Relaxed structures: In3AlAs2Sb2

A uniaxial stress strained In3AlAs2Sb2 along [100]. Positive strain is tensile. Indices refer to the conventional cell of the ordered crystal (P-4m2). The atoms and the rest of the lattice relaxed, so that the only stress is the imposed one.

In3AlAs2Sb2 (P-4m2), relaxed in r2SCAN (VASP):
{"group": "P-4m2", "cell": {"a": 4.403, "c": 12.395}, "sites": [["Al", "1b", 0.5, 0.5, 0], ["As", "2g", 0, 0.5, 0.1006], ["In", "1c", 0.5, 0.5, 0.5], ["In", "2e", 0, 0, 0.2229], ["Sb", "2g", 0, 0.5, 0.6385]]}

In3AlAs2Sb2 (P-4m2), relaxed in BEEF-vdW (VASP):
{"group": "P-4m2", "cell": {"a": 4.478, "c": 12.661}, "sites": [["Al", "1b", 0.5, 0.5, 0], ["As", "2g", 0, 0.5, 0.1001], ["In", "1c", 0.5, 0.5, 0.5], ["In", "2e", 0, 0, 0.2227], ["Sb", "2g", 0, 0.5, 0.6386]]}

In3AlAs2Sb2 (P-4m2), +1.2% uniaxial strain along [100], relaxed in r2SCAN (VASP):
{"group": "Pmm2", "cell": {"a": 4.402, "b": 4.455, "c": 12.317}, "sites": [["Al", "1d", 0.5, 0.5, 0.9997], ["As", "1b", 0, 0.5, 0.1008], ["As", "1c", 0.5, 0, 0.9002], ["In", "1a", 0, 0, 0.2221], ["In", "1a", 0, 0, 0.7769], ["In", "1d", 0.5, 0.5, 0.4994], ["Sb", "1b", 0, 0.5, 0.6391], ["Sb", "1c", 0.5, 0, 0.3619]]}

In3AlAs2Sb2 (P-4m2), +1.2% uniaxial strain along [100], relaxed in PBEsol (GPAW):
{"group": "Pmm2", "cell": {"a": 4.378, "b": 4.437, "c": 12.224}, "sites": [["Al", "1d", 0.5, 0.5, 0.9995], ["As", "1b", 0, 0.5, 0.1018], ["As", "1c", 0.5, 0, 0.8994], ["In", "1a", 0, 0, 0.2225], ["In", "1a", 0, 0, 0.7762], ["In", "1d", 0.5, 0.5, 0.4993], ["Sb", "1b", 0, 0.5, 0.6389], ["Sb", "1c", 0.5, 0, 0.3625]]}

In3AlAs2Sb2 (P-4m2), +1.2% uniaxial strain along [100], relaxed in BEEF-vdW (VASP):
{"group": "Pmm2", "cell": {"a": 4.472, "b": 4.531, "c": 12.589}, "sites": [["Al", "1d", 0.5, 0.5, 0.9996], ["As", "1b", 0, 0.5, 0.1003], ["As", "1c", 0.5, 0, 0.9007], ["In", "1a", 0, 0, 0.2218], ["In", "1a", 0, 0, 0.777], ["In", "1d", 0.5, 0.5, 0.4993], ["Sb", "1b", 0, 0.5, 0.6393], ["Sb", "1c", 0.5, 0, 0.362]]}

In3AlAs2Sb2 (P-4m2), +2.4% uniaxial strain along [100], relaxed in r2SCAN (VASP):
{"group": "Pmm2", "cell": {"a": 4.401, "b": 4.508, "c": 12.234}, "sites": [["Al", "1d", 0.5, 0.5, 0.9993], ["As", "1b", 0, 0.5, 0.1009], ["As", "1c", 0.5, 0, 0.901], ["In", "1a", 0, 0, 0.2213], ["In", "1a", 0, 0, 0.7767], ["In", "1d", 0.5, 0.5, 0.4989], ["Sb", "1b", 0, 0.5, 0.6397], ["Sb", "1c", 0.5, 0, 0.3622]]}

In3AlAs2Sb2 (P-4m2), +2.4% uniaxial strain along [100], relaxed in PBEsol (GPAW):
{"group": "Pmm2", "cell": {"a": 4.377, "b": 4.49, "c": 12.135}, "sites": [["Al", "1d", 0.5, 0.5, 0.9991], ["As", "1b", 0, 0.5, 0.102], ["As", "1c", 0.5, 0, 0.9004], ["In", "1a", 0, 0, 0.2216], ["In", "1a", 0, 0, 0.776], ["In", "1d", 0.5, 0.5, 0.4987], ["Sb", "1b", 0, 0.5, 0.6396], ["Sb", "1c", 0.5, 0, 0.3628]]}

In3AlAs2Sb2 (P-4m2), +2.4% uniaxial strain along [100], relaxed in BEEF-vdW (VASP):
{"group": "Pmm2", "cell": {"a": 4.471, "b": 4.585, "c": 12.508}, "sites": [["Al", "1d", 0.5, 0.5, 0.9992], ["As", "1b", 0, 0.5, 0.1005], ["As", "1c", 0.5, 0, 0.9014], ["In", "1a", 0, 0, 0.2211], ["In", "1a", 0, 0, 0.7768], ["In", "1d", 0.5, 0.5, 0.4988], ["Sb", "1b", 0, 0.5, 0.6399], ["Sb", "1c", 0.5, 0, 0.3623]]}

In3AlAs2Sb2 (P-4m2), +3.6% uniaxial strain along [100], relaxed in r2SCAN (VASP):
{"group": "Pmm2", "cell": {"a": 4.401, "b": 4.561, "c": 12.149}, "sites": [["Al", "1d", 0.5, 0.5, 0.9989], ["As", "1b", 0, 0.5, 0.101], ["As", "1c", 0.5, 0, 0.9018], ["In", "1a", 0, 0, 0.2204], ["In", "1a", 0, 0, 0.7765], ["In", "1d", 0.5, 0.5, 0.4983], ["Sb", "1b", 0, 0.5, 0.6404], ["Sb", "1c", 0.5, 0, 0.3625]]}

In3AlAs2Sb2 (P-4m2), +3.6% uniaxial strain along [100], relaxed in PBEsol (GPAW):
{"group": "Pmm2", "cell": {"a": 4.377, "b": 4.542, "c": 12.046}, "sites": [["Al", "1d", 0.5, 0.5, 0.9986], ["As", "1b", 0, 0.5, 0.1021], ["As", "1c", 0.5, 0, 0.9013], ["In", "1a", 0, 0, 0.2206], ["In", "1a", 0, 0, 0.7759], ["In", "1d", 0.5, 0.5, 0.4981], ["Sb", "1b", 0, 0.5, 0.6403], ["Sb", "1c", 0.5, 0, 0.3631]]}

In3AlAs2Sb2 (P-4m2), +3.6% uniaxial strain along [100], relaxed in BEEF-vdW (VASP):
{"group": "Pmm2", "cell": {"a": 4.471, "b": 4.639, "c": 12.427}, "sites": [["Al", "1d", 0.5, 0.5, 0.9989], ["As", "1b", 0, 0.5, 0.1006], ["As", "1c", 0.5, 0, 0.9022], ["In", "1a", 0, 0, 0.2203], ["In", "1a", 0, 0, 0.7766], ["In", "1d", 0.5, 0.5, 0.4983], ["Sb", "1b", 0, 0.5, 0.6405], ["Sb", "1c", 0.5, 0, 0.3626]]}

In3AlAs2Sb2 (P-4m2), +3.6% uniaxial strain along [100], other dimensions held, relaxed in r2SCAN (VASP):
{"group": "Pmm2", "cell": {"a": 4.403, "b": 4.561, "c": 12.399}, "sites": [["Al", "1d", 0.5, 0.5, 0.9991], ["As", "1b", 0, 0.5, 0.1019], ["As", "1c", 0.5, 0, 0.9007], ["In", "1a", 0, 0, 0.2212], ["In", "1a", 0, 0, 0.7758], ["In", "1d", 0.5, 0.5, 0.4984], ["Sb", "1b", 0, 0.5, 0.6399], ["Sb", "1c", 0.5, 0, 0.3629]]}

In3AlAs2Sb2 (P-4m2), +3.6% uniaxial strain along [100], other dimensions held, relaxed in PBEsol (GPAW):
{"group": "Pmm2", "cell": {"a": 4.384, "b": 4.542, "c": 12.301}, "sites": [["Al", "1d", 0.5, 0.5, 0.9989], ["As", "1b", 0, 0.5, 0.1029], ["As", "1c", 0.5, 0, 0.9], ["In", "1a", 0, 0, 0.2218], ["In", "1a", 0, 0, 0.7751], ["In", "1d", 0.5, 0.5, 0.4983], ["Sb", "1b", 0, 0.5, 0.6396], ["Sb", "1c", 0.5, 0, 0.3634]]}

In3AlAs2Sb2 (P-4m2), +3.6% uniaxial strain along [100], other dimensions held, relaxed in BEEF-vdW (VASP):
{"group": "Pmm2", "cell": {"a": 4.478, "b": 4.639, "c": 12.662}, "sites": [["Al", "1d", 0.5, 0.5, 0.9991], ["As", "1b", 0, 0.5, 0.1012], ["As", "1c", 0.5, 0, 0.9012], ["In", "1a", 0, 0, 0.2212], ["In", "1a", 0, 0, 0.776], ["In", "1d", 0.5, 0.5, 0.4985], ["Sb", "1b", 0, 0.5, 0.64], ["Sb", "1c", 0.5, 0, 0.3628]]}
